Relaxed structures: TaCuAl10

One point defect at a time was put into TaCuAl10: Al vacancy (next to 10 Al, 1 Cu and 1 Ta); Al vacancy (next to 9 Al and 3 Cu); C interstitial. The perfect cell has 36 atoms. Its lattice was held, and the atoms relaxed.

TaCuAl10 (P-1), relaxed in PBEsol (VASP):
{"group": "P-1", "cell": {"a": 4.981, "b": 4.981, "c": 9.24, "alpha": 74.36, "beta": 74.36, "gamma": 60.0}, "sites": [["Al", "2i", 0.0952, 0.7494, 0.7465], ["Al", "2i", 0.1695, 0.1694, 0.4917], ["Al", "2i", 0.2509, 0.5911, 0.2535], ["Al", "2i", 0.3329, 0.333, 0.0012], ["Al", "2i", 0.4089, 0.0955, 0.7465], ["Cu", "1h", 0.5, 0.5, 0.5], ["Ta", "1a", 0, 0, 0]]}

A neutral Al vacancy (next to 10 Al, 1 Cu and 1 Ta) in TaCuAl10 (P-1), 36-atom cell, relaxed in PBEsol (VASP):
35
Lattice="-7.4713 -4.3135 0 7.4713 -4.3135 0 2.4904 1.4378 8.7814" pbc="T T T"
Al -4.954 -2.879 0.014
Al -0.013 -2.85 0.008
Ta -7.398 -4.313 0.096
Al -0.764 -7.161 2.245
Al -3.33 -5.766 2.19
Al 1.625 -5.693 2.193
Al 4.124 -4.37 2.215
Al -0.88 -4.347 2.235
Al -3.244 -2.873 2.226
Al 1.707 -2.85 2.215
Al -5.764 -4.356 2.258
Al -0.846 -1.324 2.322
Al 2.468 -7.093 4.328
Cu 0.034 -5.673 4.325
Al -0.035 -2.874 4.312
Al 4.996 -2.92 4.313
Cu 4.86 -5.774 4.4
Cu 2.489 -1.427 4.391
Al -2.573 -4.376 4.504
Al 2.494 -4.269 4.467
Al 7.56 -4.145 4.6
Al 0.792 -4.4 6.54
Al 5.74 -4.39 6.547
Al 3.364 -2.768 6.549
Al 0.809 -1.554 6.534
Al 5.978 -1.603 6.508
Al 3.039 0.089 6.544
Al 3.274 -5.817 6.589
Al -1.688 -2.882 6.558
Al 7.548 -1.514 8.729
Al 0.082 0.047 8.701
Al 4.994 -0.047 8.724
Al 2.492 -4.312 8.759
Ta 0.002 -2.896 8.78
Ta 5.003 -2.883 8.761

A neutral Al vacancy (next to 9 Al and 3 Cu) in TaCuAl10 (P-1), 36-atom cell, relaxed in PBEsol (VASP):
35
Lattice="-7.4713 -4.3135 0 7.4713 -4.3135 0 2.4904 1.4378 8.7814" pbc="T T T"
Ta 2.505 -4.31 0.017
Al -4.98 -2.879 0.004
Al -0.008 -2.873 0.008
Al -0.783 -7.189 2.217
Al -3.339 -5.713 2.201
Al 1.606 -5.682 2.24
Al -5.846 -4.391 2.237
Al 4.142 -4.364 2.217
Al -3.233 -2.874 2.221
Al -0.82 -4.295 2.283
Al 1.633 -2.871 2.3
Al -0.819 -1.465 2.301
Al -4.971 -2.871 4.289
Al 4.98 -2.875 4.319
Cu -0.054 -5.895 4.394
Cu 4.878 -5.646 4.4
Cu 2.644 -1.408 4.376
Al -2.424 -4.281 4.471
Al 2.435 -4.268 4.476
Al -0.005 -0.07 4.477
Al 0.718 -4.323 6.49
Al -1.623 -2.776 6.495
Al 8.324 -2.847 6.549
Al 0.893 -1.537 6.486
Al 3.28 0.006 6.549
Al 3.332 -5.77 6.56
Al 5.758 -4.313 6.574
Al 3.355 -2.824 6.572
Al 5.833 -1.485 6.568
Ta -0.01 -2.889 8.748
Ta 2.485 -7.177 8.78
Al 0.004 -5.749 8.767
Al 2.473 -4.29 8.78
Al 0.032 -0.02 8.774
Al 4.964 -0.003 8.777

A neutral C interstitial in TaCuAl10 (P-1), 36-atom cell, relaxed in PBEsol (VASP):
37
Lattice="-7.4713 -4.3135 0 7.4713 -4.3135 0 2.4904 1.4378 8.7814" pbc="T T T"
Al 2.478 -7.193 0.01
Al -0.002 -5.754 0.019
Al -0.012 -2.87 0.024
Al -2.429 -1.474 0.013
Al -2.428 -7.202 0.055
Ta -7.398 -4.309 0.054
Ta 2.455 -4.309 0.05
Al -3.34 -5.733 2.216
Al 1.608 -5.711 2.243
Al -0.864 -4.352 2.216
Al -3.288 -2.874 2.206
Al 1.685 -2.835 2.225
Al -0.761 -7.189 2.271
Al -5.787 -4.354 2.251
Al 4.124 -4.377 2.261
Al -0.861 -1.383 2.255
Al 2.47 -7.18 4.323
Al -0.012 -2.87 4.311
Al 5 -2.86 4.334
Cu -2.612 -1.539 4.342
Cu 2.557 -1.519 4.349
Cu 0.08 -5.6 4.394
Al -2.538 -4.29 4.443
Al 2.495 -4.301 4.457
Al 0.049 -0.027 4.468
Al 5.705 -4.336 6.481
Al -1.669 -2.806 6.533
Al 8.361 -2.831 6.538
Al 0.862 -1.506 6.534
Al 5.827 -1.419 6.514
Al 3.324 -5.779 6.578
Al 0.801 -4.302 6.559
Al 3.309 -2.835 6.575
Al 3.226 -0.019 6.56
C 6.684 -2.916 7.585
Al -2.502 -4.309 8.767
Ta -0.023 -2.89 8.765
